Relaxed structures: Sc2BiS

Films of Sc2BiS with (11-20) faces were cut to different thicknesses. Each has the bulk's composition, and bare surfaces. Indices refer to the conventional cell of the ordered crystal (R-3m). The in-plane lattice was held at the bulk's, and all atoms relaxed.

Sc2BiS (R-3m), relaxed in r2SCAN+SOC:
{"group": "R-3m", "cell": {"a": 3.896, "c": 19.965}, "sites": [["Bi", "3a", 0, 0, 0], ["S", "3b", 0, 0, 0.5], ["Sc", "6c", 0, 0, 0.2366]]}

The (11-20) surface of Sc2BiS (R-3m), 3.8 Å film, relaxed in r2SCAN:
8
Lattice="7.0278 -0.0564 0 -2.1145 6.4184 0 0 0 14.9082" pbc="T T F"
Bi -1.057 3.209 5.831
S 3.514 -0.028 6.676
Sc 1.306 1.422 6.942
Sc 3.608 4.94 6.942
Sc 4.665 1.73 7.967
Sc 0.248 4.631 7.967
S 2.457 3.181 8.233
Bi 0 0 9.077

The (11-20) surface of Sc2BiS (R-3m), 3.8 Å film, relaxed in PBEsol:
8
Lattice="7.0431 0.0006 0 -2.0681 6.2777 0 0 0 14.9082" pbc="T T F"
Bi -1.034 3.139 5.847
S 3.522 0 6.693
Sc 1.33 1.39 6.937
Sc 3.645 4.889 6.937
Sc 4.679 1.75 7.972
Sc 0.296 4.529 7.972
S 2.487 3.139 8.215
Bi 0 0 9.062

The (11-20) surface of Sc2BiS (R-3m), 3.8 Å film, relaxed in r2SCAN+SOC:
8
Lattice="7.0245 -0.0542 0 -2.1115 6.4095 0 0 0 14.9082" pbc="T T F"
Bi -1.056 3.205 5.824
S 3.512 -0.027 6.68
Sc 1.303 1.414 6.944
Sc 3.61 4.941 6.944
Sc 4.666 1.737 7.964
Sc 0.247 4.619 7.964
S 2.457 3.178 8.228
Bi 0 0 9.084

The (11-20) surface of Sc2BiS (R-3m), 5.7 Å film, relaxed in r2SCAN:
12
Lattice="7.0278 -0.0564 0 -2.1145 6.4184 0 0 0 16.8164" pbc="T T F"
Bi -1.057 3.209 6.049
S 3.514 -0.028 6.616
Sc 1.471 1.69 6.653
Sc 3.442 4.672 6.653
Bi 0 0 8.408
Sc 4.597 1.558 8.408
S 2.457 3.181 8.408
Sc 0.316 4.804 8.408
S 3.514 -0.028 10.2
Sc 1.471 1.69 10.164
Sc 3.442 4.672 10.164
Bi -1.057 3.209 10.768

The (11-20) surface of Sc2BiS (R-3m), 5.7 Å film, relaxed in PBEsol:
12
Lattice="7.0431 0.0006 0 -2.0681 6.2777 0 0 0 16.8164" pbc="T T F"
Bi -1.034 3.139 6.089
S 3.522 0 6.609
Sc 1.503 1.658 6.673
Sc 3.472 4.621 6.673
Bi 0 0 8.408
Sc 4.564 1.548 8.408
S 2.487 3.139 8.408
Sc 0.41 4.73 8.408
Sc 1.503 1.658 10.143
Sc 3.472 4.621 10.143
S 3.522 0 10.208
Bi -1.034 3.139 10.727

The (11-20) surface of Sc2BiS (R-3m), 5.7 Å film, relaxed in r2SCAN+SOC:
12
Lattice="7.0245 -0.0542 0 -2.1115 6.4095 0 0 0 16.8164" pbc="T T F"
Bi -1.056 3.205 6.049
S 3.512 -0.027 6.611
Sc 1.48 1.686 6.656
Sc 3.433 4.67 6.656
Bi 0 0 8.408
Sc 4.584 1.555 8.408
S 2.457 3.178 8.408
Sc 0.329 4.801 8.408
S 3.512 -0.027 10.205
Sc 1.48 1.686 10.161
Sc 3.433 4.67 10.161
Bi -1.056 3.205 10.768

The (11-20) surface of Sc2BiS (R-3m), 7.6 Å film, relaxed in r2SCAN:
16
Lattice="7.0278 -0.0564 0 -2.1145 6.4184 0 0 0 18.7247" pbc="T T F"
Bi -1.057 3.209 6.033
S 3.514 -0.028 6.515
Sc 1.465 1.702 6.683
Sc 3.448 4.66 6.683
Sc 4.528 1.525 8.277
Sc 0.385 4.837 8.277
Bi 0 0 8.385
S 2.457 3.181 8.501
S 3.514 -0.028 10.224
Bi -1.057 3.209 10.34
Sc 1.442 1.628 10.447
Sc 3.471 4.734 10.447
Sc 4.505 1.451 12.041
Sc 0.408 4.911 12.041
S 2.457 3.181 12.21
Bi 0 0 12.692

The (11-20) surface of Sc2BiS (R-3m), 7.6 Å film, relaxed in PBEsol:
16
Lattice="7.0431 0.0006 0 -2.0681 6.2777 0 0 0 18.7247" pbc="T T F"
Bi -1.034 3.139 6.15
S 3.522 0 6.511
Sc 1.485 1.643 6.744
Sc 3.49 4.635 6.744
Sc 4.481 1.5 8.324
Sc 0.494 4.779 8.324
Bi 0 0 8.453
S 2.487 3.139 8.495
S 3.522 0 10.23
Bi -1.034 3.139 10.272
Sc 1.528 1.64 10.401
Sc 3.447 4.639 10.401
Sc 4.524 1.496 11.981
Sc 0.451 4.782 11.981
S 2.487 3.139 12.214
Bi 0 0 12.575

The (11-20) surface of Sc2BiS (R-3m), 7.6 Å film, relaxed in r2SCAN+SOC:
16
Lattice="7.0245 -0.0542 0 -2.1115 6.4095 0 0 0 18.7247" pbc="T T F"
Bi -1.056 3.205 6.039
S 3.512 -0.027 6.515
Sc 1.478 1.704 6.684
Sc 3.435 4.652 6.684
Sc 4.522 1.522 8.285
Sc 0.391 4.833 8.285
Bi 0 0 8.377
S 2.457 3.178 8.508
S 3.512 -0.027 10.216
Bi -1.056 3.205 10.348
Sc 1.447 1.628 10.439
Sc 3.466 4.727 10.439
Sc 4.49 1.447 12.04
Sc 0.423 4.908 12.04
S 2.457 3.178 12.209
Bi 0 0 12.686
